Crystal record: Ti2CoPtSi2 (R3m)

This crystal was modelled from Ti2CoNiSi2 (R3m; itself made from CoSi2 by substitution) by replacing Ni by Pt.

Structure relaxed by r2SCAN in our DFT code. Also run on that structure: RPA@r2SCAN (VASP). Relaxed separately: the hybrid HSE06 (our DFT code) and PBEsol (our DFT code).

Computing times, on virtual CPUs of a shared AMD EPYC server
Method | k-points | One run
r2SCAN (our DFT code) | 10×10×10 | 84 s on 1 CPU
r2SCAN (VASP) | 10×10×10 | not given
PBEsol (our DFT code) | 10×10×10 | 50 s on 1 CPU
r2SCAN (our DFT code, second run) | 10×10×10 | 59 s on 1 CPU
OFR2 (VASP) | 10×10×10 | not given
HSE06 (our DFT code) | 8×8×8 | 1.8 min on 6 CPUs
RPA@r2SCAN (VASP) | n/a | not given
One run is the wall time to compute the 6-atom cell from scratch, at fixed geometry with those k-points, plus any analysis of its bands, orbitals and charges, which differs between methods. The RPA's time for a cell covers about twenty starts of its program, on the primitive cell and several k-meshes, which count as one run.

A machine-learned potential finds that this structure, once disturbed, distorts and gains at least 90 meV per atom. The properties listed below are for a state with no moment on Co. The RPA's numerical error is about 5 meV per atom in a crystal with a clear gap and 15 in one without, or at times three times that, so it doesn't resolve smaller differences. Its formation energies count from magnetic elements whose own energies can be 0.1 to 0.2 eV per atom off. HSE06 tends to make a metal's bands too wide and its moments too large, so a GGA is often nearer to measurement. The density of states is a broadened average over interpolated bands, and can be 20% or more from the value at the Fermi level itself.

Trigonal, R3m (No. 160, hexagonal axes), with a = 4.007 Å, c = 20.464 Å
Si 3a (0, 0, 0.3846), 3a (0, 0, 0.1277)
Ti 3a (0, 0, 0.8640), 3a (0, 0, 0.6239)
Co 3a (0, 0, 0.4965)
Pt 3a (0, 0, 0.0033)

Method | Formation energy (eV/atom) | Volume per atom (Å³) | Density of states at E_F (states/eV per atom)
r2SCAN | −0.505 | 15.81 | 0.57
HSE06 | −0.461 | 15.63 | 0.45
PBEsol | −0.532 | 15.60 | 0.65
RPA@r2SCAN | −0.397 | n/a | n/a

It has no band gap in r2SCAN. It has none in HSE06 either.

At 0 K, the machine-learned potential PET-OMat-S finds it unstable against strain.